Relaxed structures: La2Cu2Zn

In La2Cu2Zn, every Zn atom was replaced by Mg, Ag or Cd. Each began in the structure of La2Cu2Zn, and the atoms and the lattice relaxed within its symmetry.

La2Cu2Zn (Immm), relaxed in PBEsol (VASP):
{"group": "Immm", "cell": {"a": 4.338, "b": 5.291, "c": 9.13}, "sites": [["Cu", "4g", 0, 0.253, 0], ["La", "4i", 0, 0, 0.3055], ["Zn", "2b", 0, 0.5, 0.5]]}

La2Cu2Mg (Immm), relaxed in r2SCAN (VASP):
{"group": "Immm", "cell": {"a": 4.697, "b": 6.143, "c": 8.319}, "sites": [["Cu", "4g", 0, 0.2961, 0], ["La", "4i", 0, 0, 0.291], ["Mg", "2b", 0, 0.5, 0.5]]}

La2Cu2Mg (Immm), relaxed in PBEsol (VASP):
{"group": "Immm", "cell": {"a": 4.61, "b": 6.06, "c": 8.216}, "sites": [["Cu", "4g", 0, 0.293, 0], ["La", "4i", 0, 0, 0.2934], ["Mg", "2b", 0, 0.5, 0.5]]}

La2Cu2Ag (Immm), relaxed in PBEsol (VASP):
{"group": "Immm", "cell": {"a": 4.54, "b": 5.394, "c": 8.767}, "sites": [["Ag", "2b", 0, 0.5, 0.5], ["Cu", "4g", 0, 0.2669, 0], ["La", "4i", 0, 0, 0.3006]]}

La2Cu2Mg (Immm), held on the lattice of La2Cu2Zn, relaxed in r2SCAN (VASP):
{"group": "Immm", "cell": {"a": 4.386, "b": 5.327, "c": 9.339}, "sites": [["Cu", "4g", 0, 0.273, 0], ["La", "4i", 0, 0, 0.289], ["Mg", "2b", 0, 0.5, 0.5]]}

La2Cu2Mg (Immm), held on the lattice of La2Cu2Zn, relaxed in PBEsol (VASP):
{"group": "Immm", "cell": {"a": 4.339, "b": 5.291, "c": 9.128}, "sites": [["Cu", "4g", 0, 0.2726, 0], ["La", "4i", 0, 0, 0.2897], ["Mg", "2b", 0, 0.5, 0.5]]}
